Relaxed structures: Ta2WAlC2

One point defect at a time was put into Ta2WAlC2: Al vacancy (next to 6 Al, 3 Ta and 3 W); W vacancy (6-fold site). The perfect cell has 48 atoms. Its lattice was held, and the atoms relaxed.

A neutral Al vacancy (next to 6 Al, 3 Ta and 3 W) in Ta2WAlC2 (P3m1), 48-atom cell, relaxed in r2SCAN:
{"group": "P3m1", "cell": {"a": 6.148, "c": 18.988}, "sites": [["Al", "1a", 0, 0, 0.2519], ["Al", "3d", 0.5007, 0.0014, 0.2518], ["Al", "3d", 0.501, 0.002, 0.7451], ["C", "1b", "1/3", "2/3", 0.5773], ["C", "1b", "1/3", "2/3", 0.9264], ["C", "1c", "2/3", "1/3", 0.0668], ["C", "1c", "2/3", "1/3", 0.4388], ["C", "3d", 0.1637, 0.3273, 0.4357], ["C", "3d", 0.167, 0.334, 0.0669], ["C", "3d", 0.3329, 0.1665, 0.9286], ["C", "3d", 0.3389, 0.1695, 0.5702], ["Ta", "1a", 0, 0, 0.9976], ["Ta", "1b", "1/3", "2/3", 0.1344], ["Ta", "1b", "1/3", "2/3", 0.369], ["Ta", "1c", "2/3", "1/3", 0.8626], ["Ta", "3d", 0.0001, 0.5, 0.9971], ["Ta", "3d", 0.1651, 0.3301, 0.8617], ["Ta", "3d", 0.332, 0.166, 0.3709], ["Ta", "3d", 0.3337, 0.1669, 0.1342], ["W", "1a", 0, 0, 0.5114], ["W", "1c", "2/3", "1/3", 0.6297], ["W", "3d", 0.0227, 0.5113, 0.5013], ["W", "3d", 0.1657, 0.3314, 0.6328]]}

A neutral Al vacancy (next to 6 Al, 3 Ta and 3 W) in Ta2WAlC2 (P3m1), 48-atom cell, relaxed in PBEsol:
{"group": "P3m1", "cell": {"a": 6.126, "c": 18.9}, "sites": [["Al", "1a", 0, 0, 0.252], ["Al", "3d", 0.5003, 0.0006, 0.2517], ["Al", "3d", 0.5005, 0.0009, 0.7453], ["C", "1b", "1/3", "2/3", 0.5748], ["C", "1b", "1/3", "2/3", 0.9264], ["C", "1c", "2/3", "1/3", 0.0671], ["C", "1c", "2/3", "1/3", 0.4388], ["C", "3d", 0.1651, 0.3302, 0.4357], ["C", "3d", 0.1669, 0.3338, 0.0671], ["C", "3d", 0.3329, 0.1665, 0.9284], ["C", "3d", 0.3358, 0.1679, 0.5708], ["Ta", "1a", 0, 0, 0.9976], ["Ta", "1b", "1/3", "2/3", 0.1341], ["Ta", "1b", "1/3", "2/3", 0.3703], ["Ta", "1c", "2/3", "1/3", 0.8629], ["Ta", "3d", 0.0001, 0.5001, 0.9972], ["Ta", "3d", 0.1653, 0.3306, 0.8621], ["Ta", "3d", 0.3326, 0.1663, 0.3711], ["Ta", "3d", 0.3336, 0.1668, 0.134], ["W", "1a", 0, 0, 0.5073], ["W", "1c", "2/3", "1/3", 0.6307], ["W", "3d", 0.0136, 0.5068, 0.502], ["W", "3d", 0.1673, 0.3345, 0.6321]]}

A neutral W vacancy (6-fold site) in Ta2WAlC2 (P3m1), 48-atom cell, relaxed in r2SCAN:
{"group": "P3m1", "cell": {"a": 6.148, "c": 18.988}, "sites": [["Al", "1a", 0, 0, 0.253], ["Al", "1a", 0, 0, 0.745], ["Al", "3d", 0.0019, 0.501, 0.7437], ["Al", "3d", 0.5023, 0.0046, 0.2534], ["C", "1b", "1/3", "2/3", 0.57], ["C", "1b", "1/3", "2/3", 0.9297], ["C", "1c", "2/3", "1/3", 0.068], ["C", "1c", "2/3", "1/3", 0.4362], ["C", "3d", 0.1668, 0.3336, 0.0681], ["C", "3d", 0.1695, 0.339, 0.4368], ["C", "3d", 0.3333, 0.1667, 0.9294], ["C", "3d", 0.3334, 0.1667, 0.5682], ["Ta", "1a", 0, 0, 0.9988], ["Ta", "1b", "1/3", "2/3", 0.1355], ["Ta", "1b", "1/3", "2/3", 0.368], ["Ta", "1c", "2/3", "1/3", 0.8621], ["Ta", "3d", 0.1671, 0.3342, 0.8624], ["Ta", "3d", 0.3285, 0.1643, 0.3728], ["Ta", "3d", 0.3332, 0.1666, 0.1349], ["Ta", "3d", 0.5, 0, 0.999], ["W", "1c", "2/3", "1/3", 0.6338], ["W", "3d", 0.1608, 0.3216, 0.6293], ["W", "3d", 0.5002, 0.0004, 0.5015]]}

A neutral W vacancy (6-fold site) in Ta2WAlC2 (P3m1), 48-atom cell, relaxed in PBEsol:
{"group": "P3m1", "cell": {"a": 6.126, "c": 18.9}, "sites": [["Al", "1a", 0, 0, 0.2529], ["Al", "1a", 0, 0, 0.745], ["Al", "3d", 0.0007, 0.5004, 0.7438], ["Al", "3d", 0.5017, 0.0034, 0.2534], ["C", "1b", "1/3", "2/3", 0.5701], ["C", "1b", "1/3", "2/3", 0.9295], ["C", "1c", "2/3", "1/3", 0.0682], ["C", "1c", "2/3", "1/3", 0.4361], ["C", "3d", 0.1667, 0.3335, 0.0683], ["C", "3d", 0.1687, 0.3373, 0.4371], ["C", "3d", 0.3313, 0.1656, 0.5678], ["C", "3d", 0.3332, 0.1666, 0.9292], ["Ta", "1a", 0, 0, 0.9988], ["Ta", "1b", "1/3", "2/3", 0.1351], ["Ta", "1b", "1/3", "2/3", 0.3688], ["Ta", "1c", "2/3", "1/3", 0.8625], ["Ta", "3d", 0.1671, 0.3341, 0.8626], ["Ta", "3d", 0.3287, 0.1644, 0.3729], ["Ta", "3d", 0.3332, 0.1666, 0.1347], ["Ta", "3d", 0.5, 0, 0.999], ["W", "1c", "2/3", "1/3", 0.6328], ["W", "3d", 0.1614, 0.3227, 0.6292], ["W", "3d", 0.5002, 0.0004, 0.5017]]}
